Relaxed structures: CaPtAl

The outermost plane of Al on both faces of a (100) film of CaPtAl was replaced by Si, Ga or Sn. The film has 12 atoms in its cell. They relaxed, at the in-plane lattice that an earlier step gave it.

A (100) film of CaPtAl, about 7 Å thick, relaxed in PBEsol:
12
Lattice="4.2824 0 0 0 7.7303 0 0 0 19.5573" pbc="T T F"
Pt 1.071 0.565 6.779
Al 3.212 7.231 7.079
Ca 3.212 2.47 7.704
Ca 1.071 5.412 8.182
Al 1.071 0.599 9.2
Pt 3.212 6.914 9.665
Pt 1.071 3.048 9.893
Al 3.212 4.464 10.357
Ca 3.212 1.547 11.375
Ca 1.071 6.335 11.854
Al 1.071 3.366 12.478
Pt 3.212 4.43 12.778

A (100) film of CaPtAl, about 7 Å thick, relaxed in r2SCAN:
12
Lattice="4.2824 0 0 0 7.7303 0 0 0 19.5573" pbc="T T F"
Pt 1.071 0.554 6.707
Al 3.212 7.233 7.073
Ca 3.212 2.493 7.644
Ca 1.071 5.401 8.199
Al 1.071 0.607 9.134
Pt 3.212 6.902 9.659
Pt 1.071 3.037 9.898
Al 3.212 4.472 10.424
Ca 3.212 1.536 11.358
Ca 1.071 6.358 11.914
Al 1.071 3.368 12.484
Pt 3.212 4.419 12.85

A (100) film of CaPtAl, about 7 Å thick, with Si for the outermost Al, relaxed in PBEsol:
12
Lattice="4.2824 0 0 0 7.7303 0 0 0 18.9989" pbc="T T F"
Pt 1.071 0.39 6.462
Si 3.212 7.313 6.972
Ca 3.212 2.442 7.418
Ca 1.071 5.454 7.916
Al 1.071 0.637 8.902
Pt 3.212 6.956 9.405
Pt 1.071 3.09 9.594
Al 3.212 4.502 10.097
Ca 3.212 1.588 11.083
Ca 1.071 6.307 11.581
Si 1.071 3.448 12.026
Pt 3.212 4.255 12.537

A (100) film of CaPtAl, about 7 Å thick, with Si for the outermost Al, relaxed in r2SCAN:
12
Lattice="4.2824 0 0 0 7.7303 0 0 0 18.9989" pbc="T T F"
Pt 1.071 0.379 6.421
Si 3.212 7.307 6.946
Ca 3.212 2.452 7.382
Ca 1.071 5.45 7.913
Al 1.071 0.646 8.863
Pt 3.212 6.957 9.395
Pt 1.071 3.091 9.604
Al 3.212 4.511 10.136
Ca 3.212 1.585 11.086
Ca 1.071 6.317 11.617
Si 1.071 3.442 12.053
Pt 3.212 4.244 12.578

A (100) film of CaPtAl, about 7 Å thick, with Ga for the outermost Al, relaxed in PBEsol:
12
Lattice="4.2824 0 0 0 7.7303 0 0 0 18.9989" pbc="T T F"
Ga 3.212 7.19 5.99
Pt 1.071 0.389 6.649
Ca 3.212 2.308 7.477
Ca 1.071 5.578 7.794
Al 1.071 0.672 9.076
Pt 1.071 3.188 9.535
Pt 3.212 7.053 9.464
Al 3.212 4.537 9.922
Ca 3.212 1.713 11.205
Ca 1.071 6.174 11.522
Pt 3.212 4.254 12.35
Ga 1.071 3.325 13.009

A (100) film of CaPtAl, about 7 Å thick, with Ga for the outermost Al, relaxed in r2SCAN:
12
Lattice="4.2824 0 0 0 7.7303 0 0 0 18.9989" pbc="T T F"
Ga 3.212 7.202 5.886
Pt 1.071 0.376 6.603
Ca 3.212 2.31 7.436
Ca 1.071 5.58 7.775
Al 1.071 0.667 9.048
Pt 1.071 3.19 9.501
Pt 3.212 7.055 9.498
Al 3.212 4.532 9.95
Ca 3.212 1.715 11.224
Ca 1.071 6.176 11.563
Pt 3.212 4.241 12.396
Ga 1.071 3.337 13.113

A (100) film of CaPtAl, about 7 Å thick, with Sn for the outermost Al, relaxed in PBEsol:
12
Lattice="4.2824 0 0 0 7.7303 0 0 0 18.9989" pbc="T T F"
Sn 3.212 7.189 5.814
Pt 1.071 0.372 6.939
Ca 1.071 5.438 7.63
Ca 3.212 2.253 7.666
Pt 3.212 7.161 9.063
Al 1.071 0.777 9.33
Al 3.212 4.642 9.669
Pt 1.071 3.296 9.936
Ca 1.071 6.119 11.333
Ca 3.212 1.573 11.369
Pt 3.212 4.237 12.06
Sn 1.071 3.324 13.185

A (100) film of CaPtAl, about 7 Å thick, with Sn for the outermost Al, relaxed in r2SCAN:
12
Lattice="4.2824 0 0 0 7.7303 0 0 0 18.9989" pbc="T T F"
Sn 3.212 7.201 5.737
Pt 1.071 0.379 6.875
Ca 3.212 2.265 7.626
Ca 1.071 5.454 7.634
Pt 3.212 7.135 9.107
Al 1.071 0.756 9.281
Al 3.212 4.621 9.718
Pt 1.071 3.27 9.892
Ca 3.212 1.589 11.365
Ca 1.071 6.13 11.372
Pt 3.212 4.244 12.124
Sn 1.071 3.336 13.262
